Computed properties of Y2CoNiSe6 (R-3)

Y2CoNiSe6 was derived from La2CoNiO6 (R-3) by replacing O by Se, then replacing La by Y.

Method
We optimised the atoms and lattice with plane-wave r2SCAN in our DFT code, keeping the symmetry. For comparison we relaxed it with the hybrid HSE06 (our DFT code) and PBEsol (our DFT code).

Computing times, on virtual CPUs of a shared AMD EPYC server
Method | k-points | One run
r2SCAN (our DFT code) | 5×5×5 | 46 s on 1 CPU
PBEsol (our DFT code) | 5×5×5 | 29 s on 1 CPU
TM (VASP) | 5×5×5 | not given
HSE06 (our DFT code) | 5×5×5 | 46 s on 6 CPUs
HISS+SOC (our DFT code) | 5×5×5 | 4 min on 16 CPUs
PBEsol+DMFT (w2dynamics) | 6×6×6 | not given
One run is the wall time to compute the 10-atom cell from scratch, at fixed geometry with those k-points, plus any analysis of its bands, orbitals and charges, which differs between methods. DMFT's k-points and times are for primitive cells, which can have fewer atoms, and one run covers its bands and all the iterations of its loop.

The properties listed below are for a state with no moment on Co or Ni. HSE06 tends to make a metal's bands too wide and its moments too large, so a GGA is often nearer to measurement. The density of states is a broadened average over interpolated bands, and can be 20% or more from the value at the Fermi level itself.

Structure
The crystal is trigonal (R-3). Its primitive cell in extended XYZ format, in Å:
10
Lattice="3.5568 2.0535 -4.5622 0 -4.107 -4.5622 -3.5568 2.0535 -4.5622" pbc="T T T"
Se -2.116 -0.399 -7.982
Se 2.116 0.399 -5.705
Se 0.712 2.032 -7.982
Se -0.712 -2.032 -5.705
Se 1.403 -1.633 -7.982
Se -1.403 1.633 -5.705
Co 0 0 -6.843
Ni 0 0 0
Y 0 0 -3.435
Y 0 0 -10.252

Properties
Property | Method and value
Formation energy (eV/atom) | r2SCAN gives −1.057, HSE06 gives −1.032, PBEsol gives −0.987
Volume per atom (Å³) | r2SCAN gives 19.99, HSE06 gives 19.80, PBEsol gives 18.99
Bulk modulus (GPa) | PBEsol gives 96
Density of states within 0.4 eV of E_F (states/eV per atom) | r2SCAN gives 0.46, HSE06 gives 0.34, PBEsol gives 0.54

It has no band gap in r2SCAN, and the states at the Fermi level are mainly Se p, Ni d and Co d. It has none in HSE06 or HISS+SOC either. The hybrid HISS+SOC in our DFT code disagrees on the density of states within 0.4 eV of E_F, giving 0.20 states/eV per atom. Dynamical mean-field theory (PBEsol+DMFT in w2dynamics; U = 7.3 eV and J = 0.88 eV on Co d; U = 8.5 eV and J = 0.93 eV on Ni d; a static U of 3 eV on Se p) describes the paramagnet at 600 K. Such results depend on U and J, and some true Mott insulators stay metals. The paramagnet is a Fermi liquid. It has a mass enhancement of 1.5 and no large unscreened d moment.

Stability
At 0 K, r2SCAN finds no imaginary vibration at the zone centre, though HSE06 finds it unstable, with imaginary vibration at the zone centre (down to 108i cm⁻¹).